Relaxed structures: La2MnAlO6

Hydrostatic pressure was applied to La2MnAlO6. The atoms and the lattice relaxed at each pressure.

La2MnAlO6 (P4/mmm), spin-polarized, unstable to distortion according to a learned potential, relaxed in PBEsol (VASP):
{"group": "P4/mmm", "cell": {"a": 3.815, "c": 7.569}, "sites": [["Al", "1a", 0, 0, 0], ["La", "2h", 0.5, 0.5, 0.2507], ["Mn", "1b", 0, 0, 0.5], ["O", "2e", 0, 0.5, 0.5], ["O", "2f", 0, 0.5, 0], ["O", "2g", 0, 0, 0.2459]]}

La2MnAlO6 (P4/mmm), at 4 GPa, spin-polarized, relaxed in PBEsol (VASP):
{"group": "P4/mmm", "cell": {"a": 3.791, "c": 7.522}, "sites": [["Al", "1a", 0, 0, 0], ["La", "2h", 0.5, 0.5, 0.2507], ["Mn", "1b", 0, 0, 0.5], ["O", "2e", 0, 0.5, 0.5], ["O", "2f", 0, 0.5, 0], ["O", "2g", 0, 0, 0.2459]]}

La2MnAlO6 (P4/mmm), at 8 GPa, spin-polarized, relaxed in PBEsol (VASP):
{"group": "P4/mmm", "cell": {"a": 3.769, "c": 7.477}, "sites": [["Al", "1a", 0, 0, 0], ["La", "2h", 0.5, 0.5, 0.2508], ["Mn", "1b", 0, 0, 0.5], ["O", "2e", 0, 0.5, 0.5], ["O", "2f", 0, 0.5, 0], ["O", "2g", 0, 0, 0.246]]}

La2MnAlO6 (P4/mmm), at 16 GPa, spin-polarized, relaxed in PBEsol (VASP):
{"group": "P4/mmm", "cell": {"a": 3.706, "c": 7.418}, "sites": [["Al", "1a", 0, 0, 0], ["La", "2h", 0.5, 0.5, 0.2509], ["Mn", "1b", 0, 0, 0.5], ["O", "2e", 0, 0.5, 0.5], ["O", "2f", 0, 0.5, 0], ["O", "2g", 0, 0, 0.2468]]}
